Relaxed structures: CdZn3S2Se2

One point defect at a time was put into CdZn3S2Se2: Se vacancy (next to 4 Zn); S-on-Cd antisite; Zn-on-Cd antisite. The perfect cell has 32 atoms. Its lattice was held, and the atoms relaxed.

CdZn3S2Se2 (Pm), relaxed in HSE06:
{"group": "Pm", "cell": {"a": 6.556, "b": 4.0, "c": 6.979, "beta": 90.06}, "sites": [["Cd", "1a", 0.0074, 0, 0.1645], ["S", "1a", 0.1295, 0, 0.8175], ["S", "1b", 0.1342, 0.5, 0.3516], ["Se", "1a", 0.6048, 0, 0.1643], ["Se", "1b", 0.6315, 0.5, 0.668], ["Zn", "1a", 0.4894, 0, 0.8271], ["Zn", "1b", 0.012, 0.5, 0.667], ["Zn", "1b", 0.4911, 0.5, 0.34]]}

CdZn3S2Se2 (Pm), relaxed in r2SCAN+D3(BJ)-ATM:
{"group": "Pm", "cell": {"a": 6.505, "b": 3.96, "c": 6.914, "beta": 90.09}, "sites": [["Cd", "1a", 0.0068, 0, 0.1637], ["S", "1a", 0.1303, 0, 0.816], ["S", "1b", 0.1352, 0.5, 0.3533], ["Se", "1a", 0.6033, 0, 0.1641], ["Se", "1b", 0.6325, 0.5, 0.6682], ["Zn", "1a", 0.4891, 0, 0.8265], ["Zn", "1b", 0.0117, 0.5, 0.6675], ["Zn", "1b", 0.4911, 0.5, 0.3406]]}

A neutral Se vacancy (next to 4 Zn) in CdZn3S2Se2 (Pm), 32-atom cell, relaxed in HSE06:
31
Lattice="-6.5517 0 -6.9752 6.5594 0 -6.9825 -6.5555 -7.9995 0.0036" pbc="T T T"
Cd -6.528 -7.982 -12.772
Se -2.622 -4.098 -12.654
Zn -3.3 -1.961 -11.644
S -5.709 -6 -11.448
Zn -3.365 -6 -10.938
Se -9.086 -6 -9.279
Zn -6.611 -6 -9.296
Se -2.443 -2.104 -9.3
Zn 0.049 -1.984 -9.347
Zn -3.384 -7.608 -8.464
Zn -3.384 -4.392 -8.464
S -5.76 -7.973 -8.274
S -5.76 -4.027 -8.274
S 0.883 -3.961 -8.223
Zn -3.292 -0.084 -8.072
Se -2.61 -7.957 -6.007
Se -2.61 -4.042 -6.007
Cd -6.558 -3.98 -5.842
Cd 0.023 -4.018 -5.797
Cd -0.003 -0.02 -5.845
Se -9.181 -7.902 -5.672
Zn -3.29 -6 -4.691
Zn -3.304 -2.039 -4.666
S -5.655 -6 -4.57
S -5.665 -2.009 -4.546
S 0.89 -1.991 -4.55
Zn 0.045 -2.015 -2.368
Zn -5.82 -6 -2.302
Se -2.447 -1.896 -2.321
S 0.879 -0.039 -1.244
Zn -3.295 -3.916 -1.093

A neutral Se vacancy (next to 4 Zn) in CdZn3S2Se2 (Pm), 32-atom cell, relaxed in PBEsol:
31
Lattice="-6.4836 0 -6.8844 6.4908 0 -6.8912 -6.4872 -7.9033 0.0034" pbc="T T T"
Cd -6.468 -7.886 -12.6
Se -2.603 -4.065 -12.47
Zn -3.26 -1.931 -11.493
S -5.635 -5.927 -11.289
Zn -3.324 -5.927 -10.756
Se -8.995 -5.927 -9.154
Zn -6.553 -5.927 -9.173
Se -2.418 -2.087 -9.171
Zn 0.046 -1.957 -9.224
Zn -3.343 -7.465 -8.387
Zn -3.343 -4.39 -8.387
S -5.69 -7.872 -8.177
S -5.69 -3.983 -8.177
S 0.872 -3.904 -8.115
Zn -3.264 -0.086 -7.959
Se -2.592 -7.858 -5.949
Se -2.592 -3.997 -5.949
Cd -6.494 -3.931 -5.775
Cd -0.007 -0.021 -5.779
Cd 0.016 -3.969 -5.716
Se -9.094 -7.79 -5.579
Zn -3.257 -5.927 -4.629
Zn -3.264 -2.021 -4.606
S -5.595 -5.927 -4.513
S -5.597 -1.988 -4.483
S 0.89 -1.964 -4.486
Zn -5.753 -5.927 -2.267
Zn 0.042 -1.995 -2.336
Se -2.421 -1.864 -2.283
S 0.868 -0.048 -1.227
Zn -3.268 -3.866 -1.072

A neutral Se vacancy (next to 4 Zn) in CdZn3S2Se2 (Pm), 32-atom cell, relaxed in r2SCAN:
31
Lattice="-6.5247 0 -6.9355 6.5334 0 -6.9437 -6.5291 -7.955 0.0041" pbc="T T T"
Cd -6.506 -7.938 -12.695
Se -2.621 -4.081 -12.575
Zn -3.284 -1.946 -11.58
S -5.669 -5.966 -11.37
Zn -3.344 -5.966 -10.835
Zn 0.049 -1.971 -9.294
Se -9.043 -5.966 -9.225
Zn -6.589 -5.966 -9.244
Se -2.429 -2.091 -9.246
Zn -3.362 -7.539 -8.44
Zn -3.362 -4.394 -8.44
S -5.724 -7.926 -8.241
S -5.724 -4.007 -8.241
S 0.879 -3.936 -8.182
Zn -3.282 -0.082 -8.024
Se -2.61 -7.909 -5.982
Se -2.61 -4.024 -5.982
Cd -6.537 -3.957 -5.819
Cd 0.018 -3.995 -5.759
Cd -0.008 -0.02 -5.823
Se -9.155 -7.851 -5.631
Zn -3.282 -5.966 -4.661
Zn -3.288 -2.032 -4.64
S -5.633 -5.966 -4.535
S -5.633 -2.002 -4.51
S 0.896 -1.975 -4.514
Zn 0.044 -2.007 -2.354
Zn -5.806 -5.966 -2.284
Se -2.433 -1.887 -2.306
S 0.875 -0.042 -1.242
Zn -3.287 -3.895 -1.084

A neutral Se vacancy (next to 4 Zn) in CdZn3S2Se2 (Pm), 32-atom cell, relaxed in r2SCAN+D3(BJ)-ATM:
31
Lattice="-6.4998 0 -6.9088 6.5103 0 -6.9187 -6.505 -7.9204 0.0049" pbc="T T T"
Cd -6.484 -7.903 -12.643
Se -2.61 -4.066 -12.526
Zn -3.269 -1.934 -11.534
S -5.639 -5.94 -11.325
Zn -3.318 -5.94 -10.805
Zn 0.048 -1.959 -9.257
Se -9.009 -5.94 -9.187
Zn -6.565 -5.94 -9.207
Se -2.42 -2.087 -9.207
Zn -3.335 -7.481 -8.417
Zn -3.335 -4.4 -8.417
S -5.692 -7.889 -8.211
S -5.692 -3.991 -8.211
S 0.871 -3.917 -8.149
Zn -3.273 -0.083 -7.993
Se -2.603 -7.872 -5.964
Se -2.603 -4.008 -5.964
Cd -6.51 -3.94 -5.804
Cd -0.005 -0.021 -5.809
Cd 0.016 -3.978 -5.734
Se -9.12 -7.815 -5.607
Zn -3.274 -5.94 -4.638
Zn -3.274 -2.026 -4.62
S -5.619 -5.94 -4.515
S -5.611 -1.995 -4.491
S 0.894 -1.965 -4.496
Zn -5.806 -5.94 -2.271
Zn 0.043 -2.001 -2.343
Se -2.425 -1.874 -2.293
S 0.866 -0.044 -1.235
Zn -3.279 -3.877 -1.079

A neutral S-on-Cd antisite in CdZn3S2Se2 (Pm), 32-atom cell, relaxed in HSE06:
32
Lattice="-6.5517 0 -6.9752 6.5594 0 -6.9825 -6.5555 -7.9995 0.0036" pbc="T T T"
S -0.255 -0.723 -12.987
Se -2.594 -4.028 -12.786
S -5.715 -6.043 -11.457
Zn -3.452 -5.969 -11.508
Zn -3.369 -2.114 -11.498
S 0.648 -1.963 -11.478
Se -2.388 -5.963 -9.259
Zn -6.394 -5.892 -9.304
Se -8.909 -5.95 -9.208
Se -2.432 -1.965 -9.23
Zn 0.028 -1.879 -9.134
S 0.84 -3.933 -8.273
Zn -3.281 -7.993 -8.191
Zn -9.964 -7.939 -8.188
S -5.642 -7.918 -8.172
S -5.693 -3.896 -8.234
Zn -3.348 -3.983 -8.139
Cd -6.533 -4.069 -5.87
Cd -6.554 -7.991 -5.782
Se -9.188 -7.932 -5.823
Cd 0.078 -4.106 -5.806
Se -2.601 -3.935 -5.79
Se 4.109 -0.107 -5.708
S -5.566 -5.99 -4.577
S 0.871 -2.021 -4.585
Zn -3.39 -1.892 -4.633
Zn -3.211 -5.915 -4.501
Zn -6.442 -5.935 -2.384
Zn 0.094 -1.92 -2.375
Se -2.447 -1.984 -2.347
S -5.687 -7.922 -1.48
Zn -3.369 -3.963 -1.178

A neutral S-on-Cd antisite in CdZn3S2Se2 (Pm), 32-atom cell, relaxed in PBEsol:
32
Lattice="-6.4836 0 -6.8844 6.4908 0 -6.8912 -6.4872 -7.9033 0.0034" pbc="T T T"
S -0.2 -0.638 -12.994
Se -2.553 -3.965 -12.619
Zn -3.434 -5.867 -11.361
Zn -3.288 -2.017 -11.404
S -5.676 -6.014 -11.308
Se -2.372 -5.887 -9.151
Zn -6.352 -5.845 -9.17
Se -8.848 -5.902 -9.098
Se -2.408 -1.922 -9.132
Zn 0.048 -1.881 -9.069
Zn -3.285 -7.893 -8.103
S -5.609 -7.836 -8.083
S -5.637 -3.885 -8.105
S 0.832 -3.893 -8.13
Zn -9.858 -7.857 -8.028
Zn -3.314 -3.922 -8.049
Cd -6.494 -7.896 -5.72
Se -9.099 -7.832 -5.717
Cd -6.434 -3.987 -5.726
Cd 0.083 -4.047 -5.69
Se -2.558 -3.879 -5.731
Se 4.031 -0.02 -5.741
S -5.517 -5.952 -4.454
Zn -3.186 -5.849 -4.483
S 0.894 -1.976 -4.5
Zn -3.369 -1.897 -4.549
S -5.714 -1.96 -4.404
Zn -6.404 -5.836 -2.31
Se -2.406 -1.968 -2.304
Zn 0.07 -1.978 -2.342
S -5.702 -7.877 -1.362
Zn -3.332 -3.923 -1.164

A neutral S-on-Cd antisite in CdZn3S2Se2 (Pm), 32-atom cell, relaxed in r2SCAN:
32
Lattice="-6.5247 0 -6.9355 6.5334 0 -6.9437 -6.5291 -7.955 0.0041" pbc="T T T"
S -0.237 -0.708 -12.978
Se -2.588 -3.994 -12.711
Zn -3.345 -2.066 -11.454
S -5.69 -6.032 -11.384
Zn -3.441 -5.922 -11.44
S 0.72 -1.962 -11.397
Se -8.882 -5.922 -9.162
Zn -6.379 -5.869 -9.246
Se -2.376 -5.927 -9.209
Se -2.415 -1.945 -9.191
Zn 0.04 -1.875 -9.109
S -5.664 -3.887 -8.188
S 0.844 -3.912 -8.225
Zn -9.914 -7.898 -8.123
S -5.625 -7.878 -8.138
Zn -3.282 -7.943 -8.147
Zn -3.331 -3.953 -8.103
Cd -6.536 -7.952 -5.754
Se -9.162 -7.884 -5.78
Cd 0.075 -4.093 -5.766
Cd -6.5 -4.038 -5.816
Se -2.594 -3.908 -5.764
Se 4.056 -0.061 -5.718
Zn -3.383 -1.888 -4.595
S -5.546 -5.973 -4.515
Zn -3.206 -5.884 -4.491
S 0.878 -2.01 -4.542
Zn 0.082 -1.94 -2.358
Zn -6.427 -5.896 -2.346
Se -2.429 -1.97 -2.328
S -5.679 -7.899 -1.435
Zn -3.352 -3.942 -1.173

A neutral S-on-Cd antisite in CdZn3S2Se2 (Pm), 32-atom cell, relaxed in r2SCAN+D3(BJ)-ATM:
32
Lattice="-6.4998 0 -6.9088 6.5103 0 -6.9187 -6.505 -7.9204 0.0049" pbc="T T T"
S -0.224 -0.708 -12.94
Se -2.577 -3.978 -12.663
Zn -3.433 -5.897 -11.397
Zn -3.327 -2.051 -11.413
S -5.677 -6.024 -11.344
S 0.722 -1.958 -11.349
Se -2.366 -5.899 -9.177
Zn -6.354 -5.845 -9.209
Se -2.405 -1.931 -9.157
Se -8.847 -5.896 -9.125
Zn 0.041 -1.861 -9.073
S -5.643 -3.869 -8.157
S 0.841 -3.892 -8.194
Zn -9.881 -7.862 -8.089
Zn -3.265 -7.906 -8.11
S -5.6 -7.84 -8.103
Zn -3.318 -3.933 -8.073
Se -9.13 -7.85 -5.756
Cd -6.474 -4.025 -5.792
Cd 0.076 -4.083 -5.746
Se -2.582 -3.887 -5.743
Se 4.049 -0.056 -5.701
Cd -0.01 -0.001 -5.736
Zn -3.378 -1.88 -4.575
S -5.52 -5.952 -4.497
Zn -3.187 -5.859 -4.477
S 0.877 -2.006 -4.527
Zn 0.078 -1.933 -2.352
Zn -6.405 -5.863 -2.339
Se -2.419 -1.961 -2.319
S -5.665 -7.862 -1.426
Zn -3.339 -3.923 -1.167

A neutral Zn-on-Cd antisite in CdZn3S2Se2 (Pm), 32-atom cell, relaxed in HSE06:
32
Lattice="-6.5517 0 -6.9752 6.5594 0 -6.9825 -6.5555 -7.9995 0.0036" pbc="T T T"
Se -2.594 -4.01 -12.806
Zn 0.068 0 -12.793
S -5.728 -6.106 -11.582
Zn -3.371 -6.02 -11.6
Zn -3.296 -1.98 -11.591
Se -8.976 -6.014 -9.281
Zn -6.474 -6.031 -9.332
Se -2.42 -5.998 -9.313
Se -2.42 -1.986 -9.285
Zn 0.082 -1.968 -9.336
S -5.71 -4.023 -8.267
S 0.845 -3.977 -8.271
Zn -3.346 -4.002 -8.187
Zn -3.38 0 -8.154
S 0.885 0 -8.246
Zn 3.254 0 -8.166
Cd -6.501 -3.997 -5.825
Se -2.598 -3.99 -5.827
Cd 0.054 -4.003 -5.828
Se -2.566 0 -5.828
Cd 0.07 0 -5.824
Se 4.11 0 -5.833
Zn -3.3 -6.019 -4.612
Zn -3.375 -1.98 -4.621
S -5.732 -1.894 -4.604
S -5.651 -6 -4.502
S 0.905 -1.999 -4.506
Zn -6.477 -6.011 -2.291
Se -2.424 -2.002 -2.334
Zn 0.079 -1.988 -2.294
Zn -3.35 -3.998 -1.208
S 0.796 0 -1.131

A neutral Zn-on-Cd antisite in CdZn3S2Se2 (Pm), 32-atom cell, relaxed in PBEsol:
32
Lattice="-6.4836 0 -6.8844 6.4908 0 -6.8912 -6.4872 -7.9033 0.0034" pbc="T T T"
Se -2.572 -3.962 -12.639
Zn 0.067 0 -12.628
S -5.669 -6.036 -11.431
Zn -3.342 -5.947 -11.446
Zn -3.26 -1.954 -11.438
Zn -6.406 -5.959 -9.211
Se -8.878 -5.942 -9.157
Se -2.391 -5.925 -9.191
Se -2.391 -1.961 -9.16
Zn 0.081 -1.944 -9.214
S -5.65 -3.976 -8.168
S 0.837 -3.928 -8.171
Zn -3.316 -3.954 -8.083
Zn -3.353 0 -8.05
S 0.88 0 -8.146
Zn 3.218 0 -8.061
Cd -6.435 -3.953 -5.751
Cd 0.052 -3.95 -5.754
Se -2.576 -3.941 -5.751
Se -2.543 0 -5.753
Cd 0.068 0 -5.751
Se 4.072 0 -5.759
Zn -3.263 -5.949 -4.55
Zn -3.346 -1.956 -4.558
S -5.673 -1.868 -4.543
S -5.584 -5.93 -4.435
S 0.903 -1.973 -4.439
Zn -6.41 -5.941 -2.256
Se -2.395 -1.978 -2.303
Zn 0.078 -1.962 -2.26
Zn -3.319 -3.949 -1.195
S 0.785 0 -1.115

A neutral Zn-on-Cd antisite in CdZn3S2Se2 (Pm), 32-atom cell, relaxed in r2SCAN:
32
Lattice="-6.5247 0 -6.9355 6.5334 0 -6.9437 -6.5291 -7.955 0.0041" pbc="T T T"
Se -2.593 -3.988 -12.734
Zn 0.066 0 -12.721
S -5.704 -6.078 -11.515
Zn -3.362 -5.987 -11.532
Zn -3.28 -1.967 -11.522
Zn -6.447 -5.999 -9.282
Se -2.406 -5.964 -9.261
Zn 0.082 -1.956 -9.287
Se -8.935 -5.981 -9.226
Se -2.406 -1.974 -9.23
S -5.683 -4.003 -8.232
S 0.846 -3.952 -8.236
S 0.89 0 -8.21
Zn -3.334 -3.98 -8.144
Zn -3.371 0 -8.109
Zn 3.243 0 -8.123
Cd -6.477 -3.979 -5.794
Se -2.598 -3.967 -5.794
Cd 0.052 -3.976 -5.798
Se -2.563 0 -5.795
Cd 0.069 0 -5.796
Se 4.096 0 -5.802
Zn -3.284 -5.988 -4.583
Zn -3.366 -1.968 -4.592
S -5.708 -1.877 -4.575
S -5.618 -5.97 -4.463
S 0.911 -1.985 -4.467
Zn -6.451 -5.98 -2.272
Se -2.41 -1.991 -2.321
Zn 0.078 -1.975 -2.276
Zn -3.338 -3.975 -1.205
S 0.793 0 -1.121

A neutral Zn-on-Cd antisite in CdZn3S2Se2 (Pm), 32-atom cell, relaxed in r2SCAN+D3(BJ)-ATM:
32
Lattice="-6.4998 0 -6.9088 6.5103 0 -6.9187 -6.505 -7.9204 0.0049" pbc="T T T"
Se -2.582 -3.971 -12.687
Zn 0.067 0 -12.675
S -5.682 -6.052 -11.471
Zn -3.349 -5.961 -11.487
Zn -3.265 -1.958 -11.479
Zn 0.082 -1.947 -9.252
Se -8.899 -5.956 -9.19
Zn -6.423 -5.973 -9.247
Se -2.395 -5.937 -9.227
Se -2.394 -1.965 -9.195
S -5.661 -3.986 -8.201
S 0.844 -3.935 -8.206
S 0.888 0 -8.181
Zn -3.321 -3.962 -8.114
Zn -3.358 0 -8.079
Zn 3.233 0 -8.093
Cd -6.453 -3.963 -5.773
Cd 0.052 -3.957 -5.778
Se -2.587 -3.95 -5.773
Se -2.552 0 -5.774
Cd 0.069 0 -5.776
Se 4.083 0 -5.782
Zn -3.27 -5.962 -4.565
Zn -3.354 -1.96 -4.574
S -5.688 -1.869 -4.557
S -5.596 -5.944 -4.443
S 0.909 -1.976 -4.448
Zn -6.428 -5.955 -2.261
Se -2.4 -1.983 -2.313
Zn 0.077 -1.965 -2.266
Zn -3.326 -3.958 -1.2
S 0.789 0 -1.115
